Relaxed structures: Na2MgC2O6

In Na2MgC2O6, every Na atom was replaced by K, Rb or Cs. Each began in the structure of Na2MgC2O6, and the atoms and the lattice relaxed within its symmetry.

Na2MgC2O6 (R-3), relaxed in r2SCAN (VASP):
{"group": "R-3", "cell": {"a": 4.924, "c": 16.179}, "sites": [["C", "6c", 0, 0, 0.4096], ["Mg", "3a", 0, 0, 0], ["Na", "6c", 0, 0, 0.1964], ["O", "18f", 0.0423, 0.5938, 0.2556]]}

Na2MgC2O6 (R-3), relaxed in vdW-DF3-opt2 (Quantum ESPRESSO):
{"group": "R-3", "cell": {"a": 4.955, "c": 16.296}, "sites": [["C", "6c", 0, 0, 0.4095], ["Mg", "3a", 0, 0, 0], ["Na", "6c", 0, 0, 0.1978], ["O", "18f", 0.0429, 0.5945, 0.2558]]}

Na2MgC2O6 (R-3), relaxed in TPSS (VASP):
{"group": "R-3", "cell": {"a": 4.981, "c": 16.513}, "sites": [["C", "6c", 0, 0, 0.409], ["Mg", "3a", 0, 0, 0], ["Na", "6c", 0, 0, 0.1997], ["O", "18f", 0.0428, 0.5905, 0.2563]]}

Na2MgC2O6 (R-3), relaxed in optB88-vdW (SIESTA):
{"group": "R-3", "cell": {"a": 4.976, "c": 16.271}, "sites": [["C", "6c", 0, 0, 0.4102], ["Mg", "3a", 0, 0, 0], ["Na", "6c", 0, 0, 0.1984], ["O", "18f", 0.0409, 0.5937, 0.2549]]}

K2MgC2O6 (R-3m), relaxed in r2SCAN (VASP):
{"group": "R-3m", "cell": {"a": 5.157, "c": 17.121}, "sites": [["C", "6c", 0, 0, 0.4039], ["K", "6c", 0, 0, 0.2102], ["Mg", "3a", 0, 0, 0], ["O", "18h", 0.0438, 0.5219, 0.2615]]}

K2MgC2O6 (R-3m), relaxed in vdW-DF3-opt2 (Quantum ESPRESSO):
{"group": "R-3m", "cell": {"a": 5.169, "c": 16.977}, "sites": [["C", "6c", 0, 0, 0.405], ["K", "6c", 0, 0, 0.2105], ["Mg", "3a", 0, 0, 0], ["O", "18h", 0.0432, 0.5216, 0.2603]]}

K2MgC2O6 (R-3m), relaxed in TPSS (VASP):
{"group": "R-3m", "cell": {"a": 5.197, "c": 17.738}, "sites": [["C", "6c", 0, 0, 0.4024], ["K", "6c", 0, 0, 0.2125], ["Mg", "3a", 0, 0, 0], ["O", "18h", 0.0442, 0.5221, 0.2628]]}

K2MgC2O6 (R-3m), relaxed in optB88-vdW (SIESTA):
{"group": "R-3m", "cell": {"a": 5.209, "c": 16.925}, "sites": [["C", "6c", 0, 0, 0.4054], ["K", "6c", 0, 0, 0.2124], ["Mg", "3a", 0, 0, 0], ["O", "18h", 0.0422, 0.5211, 0.2598]]}

Rb2MgC2O6 (R-3m), relaxed in r2SCAN (VASP):
{"group": "R-3m", "cell": {"a": 5.229, "c": 18.223}, "sites": [["C", "6c", 0, 0, 0.3981], ["Mg", "3a", 0, 0, 0], ["O", "18h", 0.0473, 0.5237, 0.2671], ["Rb", "6c", 0, 0, 0.2093]]}

Rb2MgC2O6 (R-3m), relaxed in vdW-DF3-opt2 (Quantum ESPRESSO):
{"group": "R-3m", "cell": {"a": 5.247, "c": 17.995}, "sites": [["C", "6c", 0, 0, 0.3994], ["Mg", "3a", 0, 0, 0], ["O", "18h", 0.047, 0.5235, 0.2657], ["Rb", "6c", 0, 0, 0.2093]]}

Rb2MgC2O6 (R-3m), relaxed in TPSS (VASP):
{"group": "R-3m", "cell": {"a": 5.263, "c": 18.981}, "sites": [["C", "6c", 0, 0, 0.3965], ["Mg", "3a", 0, 0, 0], ["O", "18h", 0.0474, 0.5237, 0.2685], ["Rb", "6c", 0, 0, 0.2131]]}

Rb2MgC2O6 (R-3m), relaxed in optB88-vdW (SIESTA):
{"group": "R-3m", "cell": {"a": 5.291, "c": 17.883}, "sites": [["C", "6c", 0, 0, 0.3998], ["Mg", "3a", 0, 0, 0], ["O", "18h", 0.0461, 0.5231, 0.2653], ["Rb", "6c", 0, 0, 0.2108]]}

Cs2MgC2O6 (R-3m), relaxed in PBEsol (VASP):
{"group": "R-3m", "cell": {"a": 5.253, "c": 21.295}, "sites": [["C", "6c", 0, 0, 0.388], ["Cs", "6c", 0, 0, 0.218], ["Mg", "3a", 0, 0, 0], ["O", "18h", 0.0479, 0.524, 0.2771]]}

Cs2MgC2O6 (R-3m), relaxed in vdW-DF3-opt2 (Quantum ESPRESSO):
{"group": "R-3m", "cell": {"a": 5.298, "c": 20.344}, "sites": [["C", "6c", 0, 0, 0.3903], ["Cs", "6c", 0, 0, 0.2141], ["Mg", "3a", 0, 0, 0], ["O", "18h", 0.0495, 0.5248, 0.2747]]}

Cs2MgC2O6 (R-3m), relaxed in optB88-vdW (SIESTA) (doubtful: it relaxed to a cell whose proportions differ from the given one's by over 8%):
{"group": "R-3m", "cell": {"a": 5.351, "c": 19.994}, "sites": [["C", "6c", 0, 0, 0.3913], ["Cs", "6c", 0, 0, 0.2138], ["Mg", "3a", 0, 0, 0], ["O", "18h", 0.0489, 0.5245, 0.2736]]}
